Relaxed structures from a DFT study of interstitial Na in Si3N4 (P63/m)

They can include metastable forms and reference structures, such as a clean host or a free molecule. Learned potentials proposed many of the starting structures, and made any amorphous part.

A periodic cell (N48NaSi36, charge +1), relaxed in r2SCAN:
85
Lattice="3.8028 -6.5866 5.8122 -7.6055 0 5.8122 -3.8028 -6.5866 -5.8122" pbc="T T T"
N -2.773 -8.773 -2.184
N -6.209 -6.387 -2.183
N -2.426 -4.604 -2.183
N -1.013 -11.007 -0.735
Si -3.587 -9.264 -0.73
N -5.172 -8.563 -0.728
N -9.024 -6.795 -0.736
N -1.407 -6.787 -0.728
Si -6.227 -5.437 -0.73
Si -1.593 -5.065 -0.73
N -4.829 -4.415 -0.728
N -1.371 -1.964 -0.736
Si -0.209 -10.502 0.724
N -7.608 -8.785 0.727
N -2.777 -8.763 0.72
N 0.002 -8.786 0.727
Si -6.012 -8.113 0.722
Si -8.989 -7.744 0.724
Si -1.378 -7.74 0.722
N -6.199 -6.39 0.721
N -2.433 -4.613 0.72
Si -4.018 -3.913 0.722
N -3.802 -2.195 0.726
Si -2.21 -1.52 0.724
Si -2.409 -12.025 2.176
Si -5.358 -11.621 2.168
N -3.78 -10.97 2.177
N -1.011 -11.01 2.174
Si -3.584 -9.251 2.173
N -5.18 -8.572 2.175
N -9.029 -6.796 2.174
N -1.396 -6.789 2.175
Si -6.218 -5.447 2.173
Si 1.333 -5.419 2.168
Si -9.209 -5.078 2.177
Si -1.606 -5.068 2.173
N -7.61 -4.419 2.177
N -4.832 -4.404 2.175
N -0.019 -4.378 2.176
Si -7.383 -2.726 2.168
Si 0.208 -2.663 2.176
N -1.37 -1.959 2.174
N -6.255 -11.228 3.619
Si -7.828 -10.45 3.636
Si -0.219 -10.512 3.631
N -7.601 -8.758 3.628
N -2.792 -8.753 3.63
N -0.024 -8.793 3.628
Si -6.002 -8.099 3.628
Si 1.555 -8.143 3.636
Si -8.993 -7.73 3.632
Si -1.395 -7.738 3.628
N -6.182 -6.381 3.631
N 1.442 -6.393 3.619
N -2.433 -4.632 3.63
Si -4.011 -3.928 3.628
N -3.783 -2.214 3.628
N -6.594 -2.146 3.619
Si -2.197 -1.522 3.631
Si -5.135 -1.172 3.636
Si -5.392 -11.651 5.084
N -3.804 -10.978 5.078
Si -3.594 -9.261 5.08
N -5.18 -8.563 5.084
N -1.404 -6.794 5.084
Si -6.222 -5.433 5.08
Si 1.376 -5.434 5.083
Si -1.592 -5.071 5.08
N -7.604 -4.393 5.078
N -4.824 -4.408 5.084
N -0.001 -4.395 5.077
Si -7.392 -2.681 5.083
N -6.228 -11.2 6.533
N -2.789 -8.758 6.54
Si -6.016 -8.112 6.533
Si -1.377 -7.744 6.533
N -6.187 -6.382 6.54
N 1.403 -6.383 6.533
N -2.431 -4.627 6.54
Si -4.016 -3.91 6.534
N -6.584 -2.184 6.533
N -5.152 -8.534 7.998
N -1.443 -6.785 7.998
N -4.813 -4.447 7.998
Na -3.803 -6.589 8.725

A periodic cell (N48NaSi36, charge -1), relaxed in r2SCAN:
85
Lattice="3.8028 -6.5866 5.8122 -7.6055 0 5.8122 -3.8028 -6.5866 -5.8122" pbc="T T T"
N -2.325 -4.638 -2.411
N -2.839 -8.83 -2.177
Si -1.535 -7.771 -2.164
N -6.222 -6.397 -2.186
Si -3.847 -3.94 -1.969
N -9.059 -6.818 -0.753
N -1.057 -10.929 -0.728
Si -3.621 -9.3 -0.701
N -5.185 -8.575 -0.726
N -1.62 -6.749 -0.721
Si -6.309 -5.442 -0.743
Si -1.942 -4.798 -0.66
N -5.011 -4.379 -0.722
N -1.341 -1.93 -0.722
Si -3.853 -3.911 0.521
N -7.597 -8.777 0.72
N -2.806 -8.783 0.743
N -0.029 -8.732 0.71
Si -6.011 -8.112 0.723
Si -9.005 -7.782 0.698
Si -1.438 -7.699 0.726
N -6.19 -6.403 0.71
N -3.778 -2.164 0.726
Si -2.203 -1.492 0.727
Si -0.266 -10.45 0.763
N -2.391 -4.68 0.991
Si -9.235 -5.073 1.947
N -9.09 -6.831 2.124
Si -6.066 -5.386 2.096
N -7.566 -4.434 2.053
N -4.749 -4.349 2.115
Si -2.367 -11.986 2.204
Si -5.396 -11.674 2.175
N -3.806 -10.996 2.193
N -0.983 -10.971 2.242
Si -3.599 -9.28 2.199
N -5.194 -8.574 2.183
N -1.389 -6.843 2.234
Si 1.413 -5.428 2.206
N 0.022 -4.429 2.249
Si -7.397 -2.703 2.154
Si 0.183 -2.722 2.167
N -1.364 -1.964 2.177
Si -1.545 -5.139 2.323
N -6.284 -11.203 3.581
Si -7.841 -10.441 3.636
N -2.807 -8.77 3.646
N -7.644 -8.703 3.638
Si -6.003 -8.079 3.637
Si 1.601 -8.11 3.638
N 1.462 -6.376 3.647
N -5.995 -6.327 3.634
Si -3.978 -3.913 3.589
N -6.586 -2.222 3.614
N -3.791 -2.197 3.631
Si -2.208 -1.521 3.626
Si -5.188 -1.19 3.611
N 0.03 -8.782 3.65
Si -1.366 -7.805 3.659
Na -7.97 -5.79 3.671
N -2.414 -4.636 3.721
Si -5.467 -11.676 5.003
N -3.897 -11.007 5.054
Si -3.61 -9.294 5.083
N -5.2 -8.57 5.088
N -1.411 -6.821 5.1
Si 1.395 -5.424 5.1
Si -1.595 -5.109 5.136
N -4.795 -4.351 5.087
N -0.013 -4.423 5.128
Si -7.398 -2.688 5.083
Si -6.154 -5.365 5.152
N -7.644 -4.38 5.158
N -6.302 -11.187 6.406
N -2.802 -8.765 6.524
Si -6.026 -8.104 6.541
Si -1.377 -7.776 6.541
Si -3.994 -3.895 6.543
N -6.587 -2.218 6.541
N -6.14 -6.366 6.557
N 1.458 -6.353 6.553
N -2.434 -4.63 6.56
N -5.178 -8.573 7.983
N -1.434 -6.81 7.99
N -4.829 -4.362 7.988

A periodic cell (N48NaSi36, atomic moments summing to 0.4 μB), relaxed in r2SCAN:
85
Lattice="3.8028 -6.5866 5.8122 -7.6055 0 5.8122 -3.8028 -6.5866 -5.8122" pbc="T T T"
N -2.385 -4.641 -2.325
N -2.85 -8.839 -2.176
Si -1.545 -7.792 -2.168
N -6.19 -6.384 -2.19
Si -3.941 -3.917 -2.117
N -1.054 -10.939 -0.738
Si -3.63 -9.304 -0.701
N -5.192 -8.574 -0.726
N -9.057 -6.803 -0.743
N -1.599 -6.758 -0.718
Si -6.246 -5.438 -0.744
N -4.866 -4.421 -0.73
N -1.353 -1.954 -0.727
Si -1.818 -4.89 -0.649
Si -3.931 -3.877 0.64
Si -0.258 -10.449 0.725
N -7.603 -8.756 0.734
N -2.803 -8.788 0.736
N -0.028 -8.735 0.71
Si -6.009 -8.107 0.726
Si -9.019 -7.768 0.705
Si -1.437 -7.713 0.73
N -6.154 -6.387 0.714
N -3.788 -2.156 0.72
Si -2.201 -1.498 0.72
N -2.441 -4.671 0.927
Si -9.265 -5.061 2.004
N -9.127 -6.823 2.142
Si -6.076 -5.392 2.111
N -7.585 -4.441 2.093
N -4.781 -4.319 2.143
Si -2.392 -12.001 2.184
Si -5.401 -11.661 2.177
N -3.806 -10.995 2.189
N -1.003 -10.968 2.2
Si -3.598 -9.28 2.193
N -5.191 -8.581 2.18
N -1.409 -6.829 2.219
Si 1.404 -5.429 2.202
N 0.002 -4.432 2.217
Si -7.397 -2.707 2.164
Si 0.175 -2.724 2.163
N -1.378 -1.976 2.173
Si -1.576 -5.122 2.288
N -6.258 -11.179 3.6
Si -7.831 -10.445 3.633
N -2.796 -8.779 3.643
N 0.014 -8.78 3.641
N -7.642 -8.699 3.64
Si -5.99 -8.093 3.636
Si 1.599 -8.115 3.635
N 1.446 -6.384 3.64
N -5.947 -6.335 3.635
Si -3.986 -3.884 3.619
N -6.586 -2.221 3.622
N -3.795 -2.175 3.633
Si -2.205 -1.515 3.626
Si -5.198 -1.173 3.619
Si -1.38 -7.78 3.654
Na -7.92 -5.875 3.651
N -2.43 -4.624 3.698
Si -5.427 -11.659 5.024
N -3.837 -10.999 5.067
Si -3.604 -9.281 5.086
N -5.195 -8.581 5.092
N -1.427 -6.811 5.098
Si 1.389 -5.428 5.088
Si -1.605 -5.095 5.124
N -7.633 -4.41 5.138
N -0.017 -4.425 5.117
N -4.797 -4.332 5.1
Si -7.4 -2.696 5.082
Si -6.122 -5.382 5.152
N -6.283 -11.168 6.43
N -2.792 -8.778 6.531
Si -6.022 -8.111 6.543
Si -1.39 -7.755 6.544
N 1.451 -6.362 6.542
N -6.593 -2.223 6.538
N -6.132 -6.375 6.555
N -2.435 -4.615 6.556
Si -3.995 -3.877 6.557
N -5.183 -8.59 7.986
N -1.441 -6.798 7.993
N -4.832 -4.364 7.995

A periodic cell (N48NaSi36, charge +1), relaxed in r2SCAN:
85
Lattice="3.8028 -6.5866 5.8122 -7.6055 0 5.8122 -3.8028 -6.5866 -5.8122" pbc="T T T"
N -2.78 -8.775 -2.189
N -6.223 -6.383 -2.188
N -2.437 -4.597 -2.188
N -1.017 -11.018 -0.746
Si -3.599 -9.256 -0.734
N -5.182 -8.552 -0.733
N -9.054 -6.788 -0.747
N -1.426 -6.785 -0.732
Si -6.235 -5.433 -0.734
Si -1.609 -5.063 -0.734
N -4.836 -4.414 -0.732
N -1.373 -1.944 -0.746
Si -0.22 -10.5 0.718
N -7.623 -8.781 0.72
N -2.786 -8.763 0.717
N -0.007 -8.783 0.72
Si -6.027 -8.108 0.717
Si -9.003 -7.739 0.717
Si -1.389 -7.738 0.718
N -6.217 -6.385 0.717
N -2.441 -4.604 0.717
Si -4.028 -3.906 0.718
N -3.813 -2.187 0.72
Si -2.22 -1.513 0.718
Si -2.426 -12.019 2.171
Si -5.382 -11.624 2.163
N -3.799 -10.969 2.172
N -1.024 -11.008 2.167
Si -3.6 -9.251 2.167
N -5.192 -8.563 2.17
N -9.042 -6.789 2.167
N -1.412 -6.787 2.17
Si -6.232 -5.436 2.168
Si 1.334 -5.422 2.164
Si -9.216 -5.068 2.172
Si -1.613 -5.065 2.168
N -7.62 -4.404 2.172
N -4.841 -4.401 2.169
N -0.025 -4.379 2.172
Si -7.395 -2.706 2.165
Si 0.2 -2.665 2.172
N -1.377 -1.955 2.167
N -6.26 -11.207 3.62
Si -0.232 -10.512 3.625
Si -7.837 -10.435 3.628
N -2.807 -8.751 3.624
N -0.043 -8.793 3.623
N -7.613 -8.746 3.624
Si -6.011 -8.091 3.624
Si 1.532 -8.143 3.627
Si -9.008 -7.723 3.625
Si -1.412 -7.734 3.624
N -6.197 -6.374 3.624
N 1.414 -6.391 3.62
N -2.443 -4.628 3.624
Si -4.022 -3.928 3.624
N -6.595 -2.153 3.621
N -3.787 -2.213 3.623
Si -2.203 -1.517 3.624
Si -5.137 -1.174 3.628
Si -5.395 -11.637 5.081
N -3.809 -10.973 5.074
Si -3.603 -9.256 5.077
N -5.19 -8.557 5.08
N -1.418 -6.788 5.079
Si -6.235 -5.43 5.075
Si 1.353 -5.427 5.08
Si -1.606 -5.065 5.075
N -7.619 -4.393 5.073
N -4.837 -4.406 5.08
N -0.016 -4.386 5.074
Si -7.401 -2.687 5.08
N -6.236 -11.193 6.529
N -2.796 -8.76 6.533
Si -6.024 -8.103 6.53
Si -1.394 -7.737 6.53
N -6.209 -6.377 6.532
N 1.389 -6.377 6.528
N -2.44 -4.614 6.531
Si -4.026 -3.911 6.53
N -6.595 -2.182 6.528
N -5.164 -8.52 7.997
N -1.463 -6.784 7.997
N -4.817 -4.447 7.998
Na -3.813 -6.585 9.14

A periodic cell (N48NaSi36, charge +1), relaxed in r2SCAN:
85
Lattice="3.8028 -6.5866 5.8122 -7.6055 0 5.8122 -3.8028 -6.5866 -5.8122" pbc="T T T"
N -2.737 -8.766 -2.174
N -6.173 -6.386 -2.173
N -2.387 -4.604 -2.175
N -0.973 -11.015 -0.727
Si -3.552 -9.254 -0.723
N -5.142 -8.561 -0.721
N -8.991 -6.788 -0.726
N -1.361 -6.791 -0.723
Si -6.185 -5.435 -0.724
Si -1.558 -5.068 -0.724
N -4.787 -4.408 -0.722
N -1.327 -1.958 -0.726
Si -0.184 -10.519 0.732
N -2.754 -8.756 0.732
N 0.006 -8.799 0.73
N -7.564 -8.745 0.731
Si -5.964 -8.09 0.732
Si -8.959 -7.723 0.732
Si -1.36 -7.736 0.731
N -6.151 -6.373 0.732
N -2.387 -4.628 0.731
Si -3.967 -3.933 0.73
N -3.737 -2.216 0.735
Si -2.154 -1.519 0.732
Si -2.385 -12.023 2.187
Si -5.34 -11.637 2.192
N -3.761 -10.974 2.181
N -0.982 -11.009 2.188
Si -3.55 -9.251 2.187
N -5.136 -8.553 2.187
N -8.983 -6.787 2.188
N -1.366 -6.791 2.187
Si -6.185 -5.432 2.184
Si 1.395 -5.428 2.188
Si -9.164 -5.066 2.187
Si -1.554 -5.067 2.184
N -7.569 -4.396 2.185
N -4.784 -4.411 2.186
N 0.034 -4.383 2.183
Si -7.352 -2.691 2.194
Si 0.25 -2.666 2.188
N -1.33 -1.964 2.188
N -6.183 -11.192 3.637
Si -7.774 -10.504 3.636
Si -0.174 -10.497 3.638
N -7.565 -8.787 3.636
N -2.741 -8.762 3.642
N 0.041 -8.778 3.636
Si -5.974 -8.105 3.636
Si 1.633 -8.103 3.636
Si -8.945 -7.741 3.637
Si -1.341 -7.739 3.638
N -6.163 -6.381 3.64
N 1.435 -6.381 3.634
N -2.388 -4.615 3.639
Si -3.975 -3.915 3.637
N -6.546 -2.182 3.638
N -3.771 -2.197 3.64
Si -2.176 -1.522 3.639
Si -5.149 -1.154 3.64
Si -5.359 -11.652 5.093
N -3.766 -10.984 5.095
Si -3.544 -9.284 5.086
N -5.118 -8.523 5.103
N -1.406 -6.788 5.106
Si -6.212 -5.427 5.085
Si 1.422 -5.436 5.091
Si -1.535 -5.043 5.085
N -7.574 -4.383 5.093
N -4.766 -4.445 5.105
N 0.049 -4.386 5.091
Si -7.355 -2.669 5.094
N -6.19 -11.186 6.544
N -2.743 -8.741 6.545
Si -6.026 -8.15 6.542
Si -1.284 -7.766 6.544
Na -3.767 -6.586 6.486
N -6.148 -6.396 6.541
N 1.428 -6.385 6.544
N -2.405 -4.617 6.544
Si -3.981 -3.849 6.543
N -6.538 -2.184 6.546
N -5.117 -8.529 7.98
N -1.405 -6.792 7.986
N -4.763 -4.449 7.982

A periodic cell (N96NaSi72, charge +1), relaxed in r2SCAN:
169
Lattice="0 13.1731 0 11.4083 6.5866 0 -3.8028 6.5866 -11.6244" pbc="T T T"
N -2.428 8.552 -10.9
N 1.018 10.997 -10.9
N 3.805 10.977 -10.902
Si -2.213 11.654 -10.896
Si 5.394 11.656 -10.893
Si 2.422 12.015 -10.896
N -2.393 13.379 -10.9
N 5.217 13.381 -10.9
N 1.375 15.143 -10.9
Si -0.208 15.849 -10.896
Si 7.397 15.847 -10.893
N -2.788 17.587 -10.9
N -0.001 17.567 -10.902
N 4.823 17.578 -10.898
N 7.604 17.562 -10.902
Si 1.593 18.242 -10.896
Si -1.383 18.603 -10.893
Si 6.222 18.604 -10.896
N 1.404 19.966 -10.897
N 5.181 21.734 -10.897
Si 3.594 22.432 -10.896
N -1.412 6.379 -9.444
Si -1.59 8.104 -9.443
N 0 8.783 -9.446
N 2.785 8.763 -9.445
Si 0.209 10.5 -9.446
N -1.377 11.202 -9.445
N 6.23 11.206 -9.444
N 2.395 12.965 -9.445
Si -2.419 14.329 -9.446
Si 5.185 14.331 -9.443
Si 2.211 14.69 -9.446
N 6.59 15.347 -9.444
N -1.017 15.351 -9.444
N 3.802 15.368 -9.446
Si 4.012 17.085 -9.443
N 2.427 17.79 -9.445
N 6.196 19.553 -9.445
Si 1.382 20.916 -9.443
Si 6.015 21.278 -9.443
N 7.607 21.955 -9.446
Si 7.813 23.671 -9.443
Si -1.383 5.43 -7.99
N -2.425 8.557 -7.991
Si 3.594 9.261 -7.992
N 1.015 10.999 -7.992
N 3.803 10.979 -7.989
Si -2.212 11.655 -7.993
Si 5.395 11.656 -7.99
Si 2.42 12.016 -7.993
N -2.39 13.381 -7.991
N 5.211 13.381 -7.991
N 1.375 15.14 -7.991
Si -0.208 15.848 -7.993
Si 7.397 15.846 -7.99
N -0.001 17.564 -7.989
N 4.82 17.584 -7.991
N 7.606 17.563 -7.989
Si 1.591 18.241 -7.993
Si 6.224 18.603 -7.993
N 1.41 19.966 -7.991
N 5.178 21.729 -7.991
N 8.623 24.168 -7.992
N -1.41 6.38 -6.536
Si 1.384 7.742 -6.54
Si -1.589 8.105 -6.54
N 0.002 8.783 -6.534
N 2.782 8.767 -6.538
Si 0.208 10.499 -6.543
Si 7.814 10.497 -6.54
N -1.374 11.208 -6.535
N 6.23 11.204 -6.536
N 2.389 12.965 -6.536
Si 5.184 14.331 -6.54
Si 2.212 14.691 -6.542
N -1.014 15.346 -6.535
N 6.588 15.349 -6.536
N 3.8 15.369 -6.534
Si 4.012 17.087 -6.54
N 2.424 17.785 -6.538
N 6.201 19.553 -6.538
Si 8.988 20.916 -6.542
Si 6.013 21.277 -6.54
N 7.606 21.952 -6.534
N -0.002 4.389 -5.076
Si 1.592 5.065 -5.088
Si -1.385 5.43 -5.086
N 1.414 6.788 -5.087
N 5.172 8.555 -5.087
Si 3.591 9.262 -5.088
N 1.011 11.005 -5.078
N 3.802 10.981 -5.076
N 8.627 10.99 -5.086
Si 5.396 11.657 -5.086
Si 2.426 12.017 -5.089
N 5.204 13.38 -5.085
N 1.372 15.133 -5.078
N 8.986 15.149 -5.086
Si 7.398 15.845 -5.086
Si -0.211 15.852 -5.088
N 4.822 17.59 -5.087
N 7.608 17.563 -5.076
Si 9.194 18.237 -5.089
Si 6.226 18.606 -5.088
N 9.025 19.968 -5.078
N 2.424 4.607 -3.633
N 6.205 6.382 -3.633
Si 1.391 7.729 -3.634
Si 5.998 8.104 -3.634
N -0.002 8.757 -3.631
N 2.778 8.77 -3.632
N 7.585 8.796 -3.631
Si 0.219 10.447 -3.641
Si 7.813 10.512 -3.634
N 6.235 11.214 -3.633
N 2.365 12.976 -3.621
N 9.986 12.965 -3.633
Si 5.198 14.324 -3.633
Si 2.251 14.726 -3.64
Si 9.806 14.683 -3.634
N -1.012 15.32 -3.621
N 6.595 15.339 -3.633
N 3.825 15.379 -3.631
Si 4.019 17.099 -3.634
N 10.055 17.809 -3.621
Si 8.938 20.933 -3.64
Na 0 13.173 -2.894
Si -0.219 2.727 -2.171
N 0.001 4.416 -2.181
Si 1.602 5.076 -2.178
Si 6.211 5.436 -2.178
N 1.422 6.794 -2.178
N 5.173 8.545 -2.178
Si 3.595 9.247 -2.178
N 1.012 11.025 -2.19
N 3.824 10.964 -2.181
N 8.63 10.99 -2.179
Si 5.41 11.656 -2.177
Si 2.471 11.999 -2.171
Si 10.017 12.031 -2.177
N 5.203 13.377 -2.179
N 1.354 15.124 -2.19
N 8.984 15.152 -2.179
Si 7.389 15.833 -2.177
N 4.813 17.593 -2.179
N 7.583 17.553 -2.181
Si 9.156 18.206 -2.171
N 9.042 19.957 -2.19
Si 4.01 3.915 -0.726
N 2.423 4.61 -0.726
N 6.204 6.379 -0.726
Si 1.385 7.742 -0.725
Si 8.982 7.743 -0.723
Si 6.012 8.102 -0.725
N 0.003 8.784 -0.735
N 2.782 8.77 -0.726
N 7.606 8.779 -0.735
N 10.397 8.754 -0.734
Si 0.212 10.493 -0.723
Si 7.817 10.497 -0.724
N 6.237 11.205 -0.725
N 2.382 12.965 -0.734
N 9.994 12.971 -0.725
Si 5.183 14.327 -0.723
Si 2.215 14.696 -0.723
Si 9.817 14.694 -0.723
N 6.586 15.342 -0.724
N 3.8 15.37 -0.735
N 10.037 17.8 -0.734

A periodic cell (N96NaSi72, charge +1), relaxed in r2SCAN:
169
Lattice="0 13.1731 0 11.4083 6.5866 0 -3.8028 6.5866 -11.6244" pbc="T T T"
N -2.426 8.553 -10.9
N 1.019 10.997 -10.901
N 3.808 10.977 -10.906
Si -2.214 11.652 -10.897
Si 5.396 11.657 -10.896
Si 2.423 12.016 -10.897
N -2.394 13.377 -10.9
N 5.214 13.382 -10.901
N 1.374 15.143 -10.9
Si -0.21 15.85 -10.897
Si 7.397 15.844 -10.895
N -2.789 17.583 -10.901
N -0.003 17.568 -10.906
N 4.824 17.576 -10.898
N 7.602 17.559 -10.906
Si 1.591 18.243 -10.897
Si -1.386 18.604 -10.895
Si 6.221 18.603 -10.897
N 1.402 19.966 -10.898
N 5.182 21.735 -10.898
Si 3.595 22.432 -10.897
N -1.414 6.379 -9.447
Si -1.589 8.104 -9.443
N 0 8.783 -9.448
N 2.785 8.762 -9.447
Si 0.209 10.5 -9.447
N -1.378 11.201 -9.446
N 6.231 11.207 -9.446
N 2.395 12.965 -9.446
Si -2.42 14.328 -9.446
Si 5.184 14.331 -9.443
Si 2.209 14.69 -9.446
N 6.59 15.345 -9.446
N -1.019 15.351 -9.445
N 3.801 15.367 -9.448
Si 4.011 17.084 -9.444
N 2.426 17.79 -9.447
N 6.196 19.552 -9.447
Si 1.382 20.916 -9.444
Si 6.015 21.277 -9.444
N 7.607 21.954 -9.448
Si 7.813 23.669 -9.443
Si -1.384 5.43 -7.991
N -2.426 8.556 -7.992
Si 3.593 9.261 -7.993
N 1.016 10.998 -7.993
N 3.803 10.978 -7.991
Si -2.212 11.655 -7.993
Si 5.394 11.656 -7.991
Si 2.42 12.016 -7.993
N -2.392 13.38 -7.993
N 5.211 13.38 -7.992
N 1.375 15.14 -7.993
Si -0.209 15.847 -7.993
Si 7.397 15.846 -7.991
N -0.002 17.564 -7.991
N 4.82 17.583 -7.993
N 7.605 17.563 -7.991
Si 1.591 18.241 -7.993
Si 6.223 18.603 -7.993
N 1.409 19.966 -7.992
N 5.178 21.729 -7.992
N 8.622 24.168 -7.993
N -1.411 6.379 -6.537
Si 1.383 7.741 -6.541
Si -1.59 8.104 -6.541
N 0.001 8.781 -6.537
N 2.783 8.766 -6.539
Si 0.208 10.496 -6.544
Si 7.813 10.497 -6.541
N -1.374 11.207 -6.536
N 6.229 11.204 -6.537
N 2.388 12.966 -6.536
Si 5.184 14.33 -6.541
Si 2.213 14.691 -6.544
N -1.016 15.345 -6.536
N 6.589 15.348 -6.537
N 3.802 15.369 -6.537
Si 4.011 17.087 -6.541
N 2.424 17.787 -6.539
N 6.199 19.552 -6.539
Si 8.986 20.916 -6.544
Si 6.012 21.277 -6.541
N 7.604 21.953 -6.537
N -0.004 4.385 -5.075
Si 1.59 5.064 -5.089
Si -1.385 5.429 -5.087
N 1.41 6.788 -5.087
N 5.174 8.557 -5.087
Si 3.591 9.263 -5.088
N 1.014 10.997 -5.083
N 3.8 10.983 -5.075
N 8.627 10.988 -5.087
Si 5.394 11.657 -5.087
Si 2.418 12.017 -5.088
N 5.203 13.38 -5.087
N 1.377 15.139 -5.083
N 8.986 15.15 -5.087
Si -0.209 15.845 -5.088
Si 7.398 15.846 -5.087
N 4.823 17.586 -5.087
N 7.611 17.563 -5.075
Si 9.198 18.242 -5.088
Si 6.226 18.604 -5.089
N 9.017 19.969 -5.083
N 2.424 4.609 -3.634
N 6.203 6.381 -3.634
Si 1.388 7.733 -3.636
Si 6.003 8.103 -3.636
N -0.002 8.765 -3.631
N 2.78 8.768 -3.633
N 7.593 8.791 -3.631
Si 0.219 10.461 -3.642
Si 7.814 10.507 -3.636
N 6.237 11.213 -3.635
N 2.354 12.971 -3.617
N 9.986 12.967 -3.635
Si 5.192 14.324 -3.635
Si 2.238 14.718 -3.642
Si 9.809 14.687 -3.635
N -1.003 15.312 -3.617
N 6.592 15.337 -3.635
N 3.817 15.374 -3.631
Si 4.016 17.094 -3.636
N 10.057 17.82 -3.617
Si 8.95 20.925 -3.642
Na 0.001 13.169 -2.483
Si -0.218 2.736 -2.175
N 0.001 4.422 -2.181
Si 1.604 5.079 -2.18
Si 6.206 5.436 -2.18
N 1.421 6.796 -2.18
N 5.175 8.544 -2.18
Si 3.597 9.243 -2.18
N 1.023 11.011 -2.185
N 3.83 10.96 -2.181
N 8.631 10.988 -2.18
Si 5.414 11.655 -2.179
Si 2.479 11.992 -2.176
Si 10.015 12.033 -2.179
N 5.201 13.376 -2.18
N 1.359 15.139 -2.185
N 8.984 15.153 -2.18
Si 7.387 15.829 -2.179
N 7.577 17.549 -2.181
N 4.811 17.591 -2.18
Si 9.146 18.202 -2.176
N 9.025 19.953 -2.185
Si 4.012 3.916 -0.726
N 2.423 4.61 -0.727
N 6.202 6.379 -0.727
Si 1.386 7.739 -0.726
Si 8.97 7.744 -0.722
Si 6.009 8.102 -0.726
N 10.403 8.738 -0.74
N 0 8.777 -0.733
N 2.781 8.768 -0.727
N 7.601 8.783 -0.733
Si 0.216 10.481 -0.722
Si 7.817 10.5 -0.724
N 6.238 11.208 -0.725
N 2.366 12.967 -0.741
N 9.989 12.97 -0.725
Si 5.185 14.326 -0.724
Si 2.222 14.705 -0.722
Si 9.814 14.692 -0.724
N 6.588 15.339 -0.725
N 3.805 15.37 -0.733
N 10.047 17.812 -0.74
